Relaxed structures: Li3Al2

Biaxial strain was applied to Li3Al2 in the (11-20) plane. Positive strain is tensile. Indices refer to the conventional cell of the ordered crystal (R-3m). On the cubic axes of the simpler crystal in which Li and Al aren't told apart, (11-20) is of the type {110}. The atoms and the rest of the lattice relaxed, so that the only stress is the imposed one.

Li3Al2 (R-3m), relaxed in r2SCAN (VASP) (doubtful):
{"group": "R-3m", "cell": {"a": 4.439, "c": 14.121}, "sites": [["Al", "6c", 0, 0, 0.1967], ["Li", "3a", 0, 0, 0], ["Li", "6c", 0, 0, 0.4035]]}

Li3Al2 (R-3m), +1.2% biaxial strain in the (11-20) plane, relaxed in r2SCAN (VASP):
{"group": "C2/m", "cell": {"a": 7.781, "b": 4.435, "c": 5.424, "beta": 118.57}, "sites": [["Al", "4i", 0.196, 0, 0.5879], ["Li", "2a", 0, 0, 0], ["Li", "4i", 0.0965, 0.5, 0.7895]]}

Li3Al2 (R-3m), +1.2% biaxial strain in the (11-20) plane, relaxed in PBE (VASP):
{"group": "C2/m", "cell": {"a": 7.798, "b": 4.441, "c": 5.422, "beta": 118.65}, "sites": [["Al", "4i", 0.1973, 0, 0.5918], ["Li", "2a", 0, 0, 0], ["Li", "4i", 0.0965, 0.5, 0.7907]]}

Li3Al2 (R-3m), +2.4% biaxial strain in the (11-20) plane, relaxed in r2SCAN (VASP):
{"group": "C2/m", "cell": {"a": 7.874, "b": 4.427, "c": 5.488, "beta": 118.57}, "sites": [["Al", "4i", 0.1954, 0, 0.586], ["Li", "2a", 0, 0, 0], ["Li", "4i", 0.096, 0.5, 0.7892]]}

Li3Al2 (R-3m), +2.4% biaxial strain in the (11-20) plane, relaxed in PBE (VASP):
{"group": "C2/m", "cell": {"a": 7.891, "b": 4.433, "c": 5.486, "beta": 118.65}, "sites": [["Al", "4i", 0.1968, 0, 0.5902], ["Li", "2a", 0, 0, 0], ["Li", "4i", 0.0961, 0.5, 0.7903]]}

Li3Al2 (R-3m), +3.6% biaxial strain in the (11-20) plane, relaxed in r2SCAN (VASP) (doubtful):
{"group": "C2/m", "cell": {"a": 7.966, "b": 4.42, "c": 5.552, "beta": 118.57}, "sites": [["Al", "4i", 0.1951, 0, 0.5845], ["Li", "2a", 0, 0, 0], ["Li", "4i", 0.0953, 0.5, 0.7875]]}

Li3Al2 (R-3m), +3.6% biaxial strain in the (11-20) plane, relaxed in PBE (VASP):
{"group": "C2/m", "cell": {"a": 7.983, "b": 4.425, "c": 5.551, "beta": 118.65}, "sites": [["Al", "4i", 0.1964, 0, 0.5887], ["Li", "2a", 0, 0, 0], ["Li", "4i", 0.0957, 0.5, 0.7896]]}

Li3Al2 (R-3m), +3.6% biaxial strain in the (11-20) plane, other dimensions held, relaxed in r2SCAN (VASP):
{"group": "C2/m", "cell": {"a": 7.966, "b": 4.439, "c": 5.552, "beta": 118.57}, "sites": [["Al", "4i", 0.195, 0, 0.5843], ["Li", "2a", 0, 0, 0], ["Li", "4i", 0.0957, 0.5, 0.7877]]}

Li3Al2 (R-3m), +3.6% biaxial strain in the (11-20) plane, other dimensions held, relaxed in PBE (VASP):
{"group": "C2/m", "cell": {"a": 7.983, "b": 4.449, "c": 5.551, "beta": 118.65}, "sites": [["Al", "4i", 0.1964, 0, 0.5886], ["Li", "2a", 0, 0, 0], ["Li", "4i", 0.0959, 0.5, 0.7897]]}
